Relaxed structures: SiGe

Biaxial strain was applied to SiGe in the (010) plane. Positive strain is tensile. Indices refer to the conventional cell of the ordered crystal (Cc). On the cubic axes of the simpler crystal in which Si and Ge aren't told apart, (010) is of the type {110}. The atoms and the rest of the lattice relaxed, so that the only stress is the imposed one.

SiGe (Cc), -1% biaxial strain in the (010) plane, relaxed in PBEsol (GPAW):
{"group": "Cc", "cell": {"a": 7.784, "b": 15.794, "c": 6.737, "beta": 125.26}, "sites": [["Ge", "4a", 0.185, 0.4356, 0.7525], ["Ge", "4a", 0.1859, 0.3094, 0.2471], ["Ge", "4a", 0.1871, 0.1854, 0.7493], ["Ge", "4a", 0.3175, 0.4365, 0.5027], ["Si", "4a", 0.1937, 0.0615, 0.255], ["Si", "4a", 0.3091, 0.0605, 0.0006], ["Si", "4a", 0.3103, 0.1845, 0.4954], ["Si", "4a", 0.3113, 0.3104, 0.9974]]}

SiGe (Cc), -2% biaxial strain in the (010) plane, relaxed in PBEsol (GPAW):
{"group": "Cc", "cell": {"a": 7.705, "b": 15.887, "c": 6.669, "beta": 125.26}, "sites": [["Ge", "4a", 0.1856, 0.4356, 0.7537], ["Ge", "4a", 0.1865, 0.3094, 0.2484], ["Ge", "4a", 0.1878, 0.1853, 0.7507], ["Ge", "4a", 0.3169, 0.4365, 0.5013], ["Si", "4a", 0.1943, 0.0615, 0.256], ["Si", "4a", 0.3085, 0.0605, 0.9994], ["Si", "4a", 0.3097, 0.1844, 0.4942], ["Si", "4a", 0.3108, 0.3104, 0.9963]]}

SiGe (Cc), -3% biaxial strain in the (010) plane, relaxed in PBEsol (GPAW):
{"group": "Cc", "cell": {"a": 7.627, "b": 16.007, "c": 6.601, "beta": 125.26}, "sites": [["Ge", "4a", 0.1864, 0.4355, 0.7555], ["Ge", "4a", 0.1873, 0.3093, 0.2501], ["Ge", "4a", 0.1888, 0.1853, 0.7525], ["Ge", "4a", 0.3159, 0.4364, 0.4993], ["Si", "4a", 0.1951, 0.0615, 0.2576], ["Si", "4a", 0.3076, 0.0605, 0.9977], ["Si", "4a", 0.3088, 0.1843, 0.4926], ["Si", "4a", 0.31, 0.3103, 0.9946]]}

SiGe (Cc), -3% biaxial strain in the (010) plane, other dimensions held, relaxed in PBEsol (GPAW):
{"group": "Cc", "cell": {"a": 7.627, "b": 15.717, "c": 6.601, "beta": 125.26}, "sites": [["Ge", "4a", 0.1856, 0.4356, 0.7539], ["Ge", "4a", 0.1866, 0.3093, 0.2486], ["Ge", "4a", 0.1879, 0.1853, 0.7508], ["Ge", "4a", 0.3168, 0.4364, 0.501], ["Si", "4a", 0.1943, 0.0615, 0.2561], ["Si", "4a", 0.3084, 0.0605, 0.9992], ["Si", "4a", 0.3096, 0.1844, 0.4942], ["Si", "4a", 0.3107, 0.3103, 0.9961]]}
